Computed properties of Pd5SnTe2 (I4/mmm)

The starting structure is a calculated one from the Alexandria database (agm005980027).

How was it computed?
r2SCAN+D3(BJ): meta-GGA DFT (our DFT code), gave the structure
rVV10: plane-wave DFT (our DFT code), relaxed for itself

Computing times, on virtual CPUs of a shared AMD EPYC server
Method | k-points | One run
r2SCAN+D3(BJ) (our DFT code) | 10×10×10 | 1.8 min on 1 CPU
r2SCAN+D3(BJ) (VASP) | 10×10×10 | not given
rVV10 (our DFT code) | 10×10×10 | 58 s on 1 CPU
TASK (VASP) | 10×10×10 | not given
r2SCAN+D3(BJ)-ATM+SOC (our DFT code) | 10×10×10 | 70 s on 6 CPUs
HISS (our DFT code) | 10×10×10 | 63 s on 16 CPUs
HSE06+D3(BJ) (our DFT code) | 10×10×10 | 2.2 min on 16 CPUs
PBEsol+DMFT (w2dynamics) | 10×10×10 | not given
One run is the wall time to compute the 8-atom cell from scratch, at fixed geometry with those k-points, plus any analysis of its bands, orbitals and charges, which differs between methods. DMFT's k-points and times are for primitive cells, which can have fewer atoms, and one run covers its bands and all the iterations of its loop.

The density of states is a broadened average over interpolated bands, and can be 20% or more from the value at the Fermi level itself.

What does the calculation predict?
Property | Method and value
Formation energy (eV/atom) | r2SCAN+D3(BJ) gives −0.452, rVV10 gives −0.383
Volume per atom (Å³) | r2SCAN+D3(BJ) gives 19.57, rVV10 gives 20.83
Bulk modulus (GPa) | rVV10 gives 55
Density of states at E_F (states/eV per atom) | r2SCAN+D3(BJ) gives 0.36, rVV10 gives 0.41
Shear modulus (GPa) | rVV10 gives 32
Highest phonon at Γ (cm⁻¹) | rVV10 gives 197

It has no band gap in r2SCAN+D3(BJ), and the states at the Fermi level are mainly Pd d and Te p. It has none in HISS or HSE06+D3(BJ) either. Dynamical mean-field theory (PBEsol+DMFT in w2dynamics; U = 5.1 eV and J = 0.7 eV on Pd d; a static U of 2 eV on Te p) describes the paramagnet at 600 K. Such results depend on U and J, and some true Mott insulators stay metals. The paramagnet is a Fermi liquid. It has a mass enhancement of 1.0 and no large unscreened d moment.

What is known of its stability?
At 0 K, rVV10 finds no imaginary vibration at the zone centre.

Where are the atoms?
Tetragonal, I4/mmm (No. 139), with a = 4.009 Å, c = 19.484 Å
Pd 2a (0, 0, 0), 8g (0, 1/2, 0.1011)
Sn 2b (0, 0, 1/2)
Te 4e (0, 0, 0.1894)